Relaxed structures: InGaAl2O6

A uniaxial stress strained InGaAl2O6 along [0001]. Positive strain is tensile. The atoms and the rest of the lattice relaxed, so that the only stress is the imposed one.

InGaAl2O6 (R3), relaxed in r2SCAN (our DFT code):
{"group": "R3", "cell": {"a": 5.02, "c": 13.412}, "sites": [["Al", "3a", 0, 0, 0.1014], ["Al", "3a", 0, 0, 0.8951], ["Ga", "3a", 0, 0, 0.399], ["In", "3a", 0, 0, 0.613], ["O", "9b", 0.0042, 0.3444, 0.163], ["O", "9b", 0.0336, 0.7355, 0.0008]]}

InGaAl2O6 (R3), relaxed in RPBE (our DFT code):
{"group": "R3", "cell": {"a": 5.117, "c": 13.7}, "sites": [["Al", "3a", 0, 0, 0.1054], ["Al", "3a", 0, 0, 0.8987], ["Ga", "3a", 0, 0, 0.6017], ["In", "3a", 0, 0, 0.3879], ["O", "9b", 0.0094, 0.3364, 0.17], ["O", "9b", 0.0682, 0.6981, 0.6654]]}

InGaAl2O6 (R3), relaxed in r2SCAN+D3(BJ) (our DFT code):
{"group": "R3", "cell": {"a": 5.008, "c": 13.367}, "sites": [["Al", "3a", 0, 0, 0.1014], ["Al", "3a", 0, 0, 0.8952], ["Ga", "3a", 0, 0, 0.3992], ["In", "3a", 0, 0, 0.6133], ["O", "9b", 0.0041, 0.3445, 0.1629], ["O", "9b", 0.034, 0.7358, 0.0007]]}

InGaAl2O6 (R3), -2% uniaxial strain along [0001], relaxed in r2SCAN (our DFT code):
{"group": "R3", "cell": {"a": 5.042, "c": 13.144}, "sites": [["Al", "3a", 0, 0, 0.1023], ["Al", "3a", 0, 0, 0.8948], ["Ga", "3a", 0, 0, 0.3983], ["In", "3a", 0, 0, 0.6149], ["O", "9b", 0.0042, 0.3451, 0.1628], ["O", "9b", 0.0338, 0.7363, 0.0005]]}

InGaAl2O6 (R3), -2% uniaxial strain along [0001], relaxed in PBEsol (Quantum ESPRESSO):
{"group": "R3", "cell": {"a": 5.051, "c": 13.138}, "sites": [["Al", "3a", 0, 0, 0.1027], ["Al", "3a", 0, 0, 0.8946], ["Ga", "3a", 0, 0, 0.3982], ["In", "3a", 0, 0, 0.6153], ["O", "9b", 0.0044, 0.3452, 0.1627], ["O", "9b", 0.0337, 0.7371, 0.0003]]}

InGaAl2O6 (R3), -2% uniaxial strain along [0001], relaxed in RPBE (our DFT code):
{"group": "R3", "cell": {"a": 5.138, "c": 13.426}, "sites": [["Al", "3a", 0, 0, 0.1057], ["Al", "3a", 0, 0, 0.8978], ["Ga", "3a", 0, 0, 0.6024], ["In", "3a", 0, 0, 0.3861], ["O", "9b", 0.01, 0.3365, 0.1702], ["O", "9b", 0.0689, 0.6983, 0.6658]]}

InGaAl2O6 (R3), -2% uniaxial strain along [0001], relaxed in r2SCAN+D3(BJ) (our DFT code):
{"group": "R3", "cell": {"a": 5.03, "c": 13.1}, "sites": [["Al", "3a", 0, 0, 0.1052], ["Al", "3a", 0, 0, 0.8976], ["Ga", "3a", 0, 0, 0.6016], ["In", "3a", 0, 0, 0.3848], ["O", "9b", 0.0118, 0.3375, 0.1706], ["O", "9b", 0.0699, 0.7008, 0.6663]]}

InGaAl2O6 (R3), -1% uniaxial strain along [0001], relaxed in r2SCAN (our DFT code):
{"group": "R3", "cell": {"a": 5.031, "c": 13.278}, "sites": [["Al", "3a", 0, 0, 0.1051], ["Al", "3a", 0, 0, 0.8982], ["Ga", "3a", 0, 0, 0.6013], ["In", "3a", 0, 0, 0.3861], ["O", "9b", 0.0114, 0.3375, 0.1704], ["O", "9b", 0.0693, 0.7004, 0.666]]}

InGaAl2O6 (R3), -1% uniaxial strain along [0001], relaxed in PBEsol (Quantum ESPRESSO):
{"group": "R3", "cell": {"a": 5.039, "c": 13.272}, "sites": [["Al", "3a", 0, 0, 0.1052], ["Al", "3a", 0, 0, 0.8978], ["Ga", "3a", 0, 0, 0.6014], ["In", "3a", 0, 0, 0.3857], ["O", "9b", 0.0116, 0.3377, 0.1705], ["O", "9b", 0.0701, 0.7004, 0.6662]]}

InGaAl2O6 (R3), -1% uniaxial strain along [0001], relaxed in RPBE (our DFT code):
{"group": "R3", "cell": {"a": 5.128, "c": 13.563}, "sites": [["Al", "3a", 0, 0, 0.1017], ["Al", "3a", 0, 0, 0.8945], ["Ga", "3a", 0, 0, 0.398], ["In", "3a", 0, 0, 0.613], ["O", "9b", 0.0031, 0.343, 0.1632], ["O", "9b", 0.0315, 0.7352, 0.001]]}

InGaAl2O6 (R3), -1% uniaxial strain along [0001], relaxed in r2SCAN+D3(BJ) (our DFT code):
{"group": "R3", "cell": {"a": 5.019, "c": 13.234}, "sites": [["Al", "3a", 0, 0, 0.1019], ["Al", "3a", 0, 0, 0.895], ["Ga", "3a", 0, 0, 0.3988], ["In", "3a", 0, 0, 0.6142], ["O", "9b", 0.0041, 0.3448, 0.1628], ["O", "9b", 0.0341, 0.7362, 0.0005]]}

InGaAl2O6 (R3), +1% uniaxial strain along [0001], relaxed in r2SCAN (our DFT code):
{"group": "R3", "cell": {"a": 5.01, "c": 13.547}, "sites": [["Al", "3a", 0, 0, 0.1009], ["Al", "3a", 0, 0, 0.8952], ["Ga", "3a", 0, 0, 0.3994], ["In", "3a", 0, 0, 0.6121], ["O", "9b", 0.0042, 0.3441, 0.1631], ["O", "9b", 0.0335, 0.7351, 0.001]]}

InGaAl2O6 (R3), +1% uniaxial strain along [0001], relaxed in PBEsol (Quantum ESPRESSO):
{"group": "R3", "cell": {"a": 5.018, "c": 13.54}, "sites": [["Al", "3a", 0, 0, 0.1013], ["Al", "3a", 0, 0, 0.8952], ["Ga", "3a", 0, 0, 0.3994], ["In", "3a", 0, 0, 0.6125], ["O", "9b", 0.0044, 0.3442, 0.163], ["O", "9b", 0.0335, 0.7361, 0.0009]]}

InGaAl2O6 (R3), +1% uniaxial strain along [0001], relaxed in RPBE (our DFT code):
{"group": "R3", "cell": {"a": 5.108, "c": 13.837}, "sites": [["Al", "3a", 0, 0, 0.1008], ["Al", "3a", 0, 0, 0.8946], ["Ga", "3a", 0, 0, 0.3987], ["In", "3a", 0, 0, 0.6113], ["O", "9b", 0.003, 0.3424, 0.1634], ["O", "9b", 0.0313, 0.7344, 0.0015]]}

InGaAl2O6 (R3), +1% uniaxial strain along [0001], relaxed in r2SCAN+D3(BJ) (our DFT code):
{"group": "R3", "cell": {"a": 4.998, "c": 13.501}, "sites": [["Al", "3a", 0, 0, 0.101], ["Al", "3a", 0, 0, 0.8953], ["Ga", "3a", 0, 0, 0.3996], ["In", "3a", 0, 0, 0.6124], ["O", "9b", 0.0041, 0.3441, 0.163], ["O", "9b", 0.0339, 0.7354, 0.0009]]}

InGaAl2O6 (R3), +2% uniaxial strain along [0001], relaxed in r2SCAN (our DFT code):
{"group": "R3", "cell": {"a": 5.0, "c": 13.681}, "sites": [["Al", "3a", 0, 0, 0.1005], ["Al", "3a", 0, 0, 0.8953], ["Ga", "3a", 0, 0, 0.3997], ["In", "3a", 0, 0, 0.6113], ["O", "9b", 0.0041, 0.3438, 0.1632], ["O", "9b", 0.0333, 0.7346, 0.0013]]}

InGaAl2O6 (R3), +2% uniaxial strain along [0001], relaxed in PBEsol (Quantum ESPRESSO):
{"group": "R3", "cell": {"a": 5.008, "c": 13.674}, "sites": [["Al", "3a", 0, 0, 0.1009], ["Al", "3a", 0, 0, 0.8954], ["Ga", "3a", 0, 0, 0.3998], ["In", "3a", 0, 0, 0.6117], ["O", "9b", 0.0043, 0.3439, 0.163], ["O", "9b", 0.0334, 0.7357, 0.0011]]}

InGaAl2O6 (R3), +2% uniaxial strain along [0001], relaxed in RPBE (our DFT code):
{"group": "R3", "cell": {"a": 5.098, "c": 13.974}, "sites": [["Al", "3a", 0, 0, 0.1054], ["Al", "3a", 0, 0, 0.8996], ["Ga", "3a", 0, 0, 0.6011], ["In", "3a", 0, 0, 0.3894], ["O", "9b", 0.0087, 0.3363, 0.1698], ["O", "9b", 0.0673, 0.6977, 0.665]]}

InGaAl2O6 (R3), +2% uniaxial strain along [0001], relaxed in r2SCAN+D3(BJ) (our DFT code):
{"group": "R3", "cell": {"a": 4.988, "c": 13.635}, "sites": [["Al", "3a", 0, 0, 0.1005], ["Al", "3a", 0, 0, 0.8954], ["Ga", "3a", 0, 0, 0.3999], ["In", "3a", 0, 0, 0.6115], ["O", "9b", 0.0041, 0.3438, 0.1631], ["O", "9b", 0.0337, 0.735, 0.0011]]}

InGaAl2O6 (R3), +2% uniaxial strain along [0001], other dimensions held, relaxed in r2SCAN (our DFT code):
{"group": "R3", "cell": {"a": 5.02, "c": 13.681}, "sites": [["Al", "3a", 0, 0, 0.1005], ["Al", "3a", 0, 0, 0.8951], ["Ga", "3a", 0, 0, 0.3994], ["In", "3a", 0, 0, 0.6113], ["O", "9b", 0.0042, 0.3439, 0.1632], ["O", "9b", 0.0328, 0.7345, 0.0013]]}

InGaAl2O6 (R3), +2% uniaxial strain along [0001], other dimensions held, relaxed in PBEsol (Quantum ESPRESSO):
{"group": "R3", "cell": {"a": 5.028, "c": 13.674}, "sites": [["Al", "3a", 0, 0, 0.1009], ["Al", "3a", 0, 0, 0.8952], ["Ga", "3a", 0, 0, 0.3994], ["In", "3a", 0, 0, 0.6117], ["O", "9b", 0.0045, 0.3441, 0.1631], ["O", "9b", 0.0329, 0.7355, 0.0012]]}

InGaAl2O6 (R3), +2% uniaxial strain along [0001], other dimensions held, relaxed in RPBE (our DFT code):
{"group": "R3", "cell": {"a": 5.117, "c": 13.974}, "sites": [["Al", "3a", 0, 0, 0.1004], ["Al", "3a", 0, 0, 0.8944], ["Ga", "3a", 0, 0, 0.3986], ["In", "3a", 0, 0, 0.6106], ["O", "9b", 0.003, 0.3421, 0.1636], ["O", "9b", 0.0307, 0.7338, 0.0018]]}

InGaAl2O6 (R3), +2% uniaxial strain along [0001], other dimensions held, relaxed in r2SCAN+D3(BJ) (our DFT code):
{"group": "R3", "cell": {"a": 5.008, "c": 13.635}, "sites": [["Al", "3a", 0, 0, 0.1048], ["Al", "3a", 0, 0, 0.8994], ["Ga", "3a", 0, 0, 0.6005], ["In", "3a", 0, 0, 0.3884], ["O", "9b", 0.0106, 0.3375, 0.1702], ["O", "9b", 0.0681, 0.6999, 0.6655]]}
